W2Sn3S3Se7 (P3m1)

This crystal was derived from Ta2Sn3S3Se7 (P3m1; itself made from SnSe2 by substitution) by replacing Ta by W.

VASP relaxed the cell in r2SCAN+rVV10, with PBE PAW potentials (S, Se, Sn_d, W_sv), a 450 eV cutoff, Gaussian smearing of 0.1 eV. That geometry also served for the hybrid HSE06 (VASP). A copy was also relaxed with rev-vdW-DF2 (VASP).

Computing times, on virtual CPUs of a shared AMD EPYC server
Method | k-points | One run
r2SCAN+rVV10 (VASP) | 10×10×1 | 4.2 min on 16 CPUs
rev-vdW-DF2 (VASP) | 10×10×1 | 4.3 min on 8 CPUs
TPSS (VASP) | 10×10×1 | 26 min on 4 CPUs
MS-B86bl (VASP) | 10×10×1 | 4.8 min on 4 CPUs
HSE06 (VASP) | 10×10×1 | 49 min on 16 CPUs
One run is the wall time to compute the 15-atom cell from scratch, at fixed geometry with those k-points, plus any analysis of its bands, orbitals and charges, which differs between methods. HSE06 (VASP) takes its exact exchange from every second k-point along each axis.

A machine-learned potential finds that this structure, once disturbed, distorts and gains at least 62 meV per atom. The formation energy's elemental references include the S8 molecule. HSE06 tends to make a metal's bands too wide and its moments too large, so a GGA is often nearer to measurement. The density of states is a broadened average over interpolated bands, and can be 20% or more from the value at the Fermi level itself.

The crystal is trigonal, P3m1 (No. 156), with a = 3.622 Å, c = 30.552 Å. Its sites are S 1c (2/3, 1/3, 0.3455), 1c (2/3, 1/3, 0.7576), 1b (1/3, 2/3, 0.8456); Se 1c (2/3, 1/3, 0.1497), 1b (1/3, 2/3, 0.0504), 1b (1/3, 2/3, 0.2494), 1c (2/3, 1/3, 0.5527), 1b (1/3, 2/3, 0.4479), 1b (1/3, 2/3, 0.6603), 1c (2/3, 1/3, 0.9427); Sn 1a (0, 0, 0.9964), 1a (0, 0, 0.3943), 1a (0, 0, 0.6066); W 1a (0, 0, 0.1996), 1a (0, 0, 0.8016).

Formation energy (eV/atom): r2SCAN+rVV10 gives −0.360, rev-vdW-DF2 gives −0.296
Volume per atom (Å³): r2SCAN+rVV10 gives 23.14, rev-vdW-DF2 gives 22.99
Density of states within 0.4 eV of E_F (states/eV per atom): r2SCAN+rVV10 gives 0.26, HSE06 gives 0.15, rev-vdW-DF2 gives 0.33

It has no band gap in r2SCAN+rVV10, and the states at the Fermi level are mainly W d. It has none in HSE06 either.